Relaxed structures: CdSnBi2

Hydrostatic pressure was applied to CdSnBi2. The atoms and the lattice relaxed at each pressure.

CdSnBi2 (Fm-3m), unstable to distortion according to a learned potential, relaxed in PBEsol (GPAW):
{"group": "Fm-3m", "cell": {"a": 7.606}, "sites": [["Bi", "8c", 0.25, 0.25, 0.25], ["Cd", "4a", 0, 0, 0], ["Sn", "4b", 0, 0, 0.5]]}

CdSnBi2 (Fm-3m), unstable to distortion according to a learned potential, relaxed in LDA (VASP):
{"group": "Fm-3m", "cell": {"a": 7.549}, "sites": [["Bi", "8c", 0.25, 0.25, 0.25], ["Cd", "4a", 0, 0, 0], ["Sn", "4b", 0, 0, 0.5]]}

CdSnBi2 (Fm-3m), unstable to distortion according to a learned potential, relaxed in MS-PBEl (VASP):
{"group": "Fm-3m", "cell": {"a": 7.663}, "sites": [["Bi", "8c", 0.25, 0.25, 0.25], ["Cd", "4a", 0, 0, 0], ["Sn", "4b", 0, 0, 0.5]]}

CdSnBi2 (Fm-3m), at 1.5 GPa, relaxed in r2SCAN (VASP):
{"group": "Fm-3m", "cell": {"a": 7.644}, "sites": [["Bi", "8c", 0.25, 0.25, 0.25], ["Cd", "4a", 0, 0, 0], ["Sn", "4b", 0, 0, 0.5]]}

CdSnBi2 (Fm-3m), at 1.5 GPa, relaxed in PBEsol (GPAW):
{"group": "Fm-3m", "cell": {"a": 7.541}, "sites": [["Bi", "8c", 0.25, 0.25, 0.25], ["Cd", "4a", 0, 0, 0], ["Sn", "4b", 0, 0, 0.5]]}

CdSnBi2 (Fm-3m), at 1.5 GPa, relaxed in LDA (VASP):
{"group": "Fm-3m", "cell": {"a": 7.488}, "sites": [["Bi", "8c", 0.25, 0.25, 0.25], ["Cd", "4a", 0, 0, 0], ["Sn", "4b", 0, 0, 0.5]]}

CdSnBi2 (Fm-3m), at 1.5 GPa, relaxed in MS-PBEl (VASP):
{"group": "Fm-3m", "cell": {"a": 7.595}, "sites": [["Bi", "8c", 0.25, 0.25, 0.25], ["Cd", "4a", 0, 0, 0], ["Sn", "4b", 0, 0, 0.5]]}

CdSnBi2 (Fm-3m), at 3 GPa, relaxed in r2SCAN (VASP):
{"group": "Fm-3m", "cell": {"a": 7.582}, "sites": [["Bi", "8c", 0.25, 0.25, 0.25], ["Cd", "4a", 0, 0, 0], ["Sn", "4b", 0, 0, 0.5]]}

CdSnBi2 (Fm-3m), at 3 GPa, relaxed in PBEsol (GPAW):
{"group": "Fm-3m", "cell": {"a": 7.483}, "sites": [["Bi", "8c", 0.25, 0.25, 0.25], ["Cd", "4a", 0, 0, 0], ["Sn", "4b", 0, 0, 0.5]]}

CdSnBi2 (Fm-3m), at 3 GPa, relaxed in LDA (VASP):
{"group": "Fm-3m", "cell": {"a": 7.435}, "sites": [["Bi", "8c", 0.25, 0.25, 0.25], ["Cd", "4a", 0, 0, 0], ["Sn", "4b", 0, 0, 0.5]]}

CdSnBi2 (Fm-3m), at 3 GPa, relaxed in MS-PBEl (VASP):
{"group": "Fm-3m", "cell": {"a": 7.534}, "sites": [["Bi", "8c", 0.25, 0.25, 0.25], ["Cd", "4a", 0, 0, 0], ["Sn", "4b", 0, 0, 0.5]]}

CdSnBi2 (Fm-3m), at 6 GPa, relaxed in r2SCAN (VASP):
{"group": "Fm-3m", "cell": {"a": 7.475}, "sites": [["Bi", "8c", 0.25, 0.25, 0.25], ["Cd", "4a", 0, 0, 0], ["Sn", "4b", 0, 0, 0.5]]}

CdSnBi2 (Fm-3m), at 6 GPa, relaxed in PBEsol (GPAW):
{"group": "Fm-3m", "cell": {"a": 7.383}, "sites": [["Bi", "8c", 0.25, 0.25, 0.25], ["Cd", "4a", 0, 0, 0], ["Sn", "4b", 0, 0, 0.5]]}

CdSnBi2 (Fm-3m), at 6 GPa, relaxed in LDA (VASP):
{"group": "Fm-3m", "cell": {"a": 7.341}, "sites": [["Bi", "8c", 0.25, 0.25, 0.25], ["Cd", "4a", 0, 0, 0], ["Sn", "4b", 0, 0, 0.5]]}

CdSnBi2 (Fm-3m), at 6 GPa, relaxed in MS-PBEl (VASP):
{"group": "Fm-3m", "cell": {"a": 7.431}, "sites": [["Bi", "8c", 0.25, 0.25, 0.25], ["Cd", "4a", 0, 0, 0], ["Sn", "4b", 0, 0, 0.5]]}
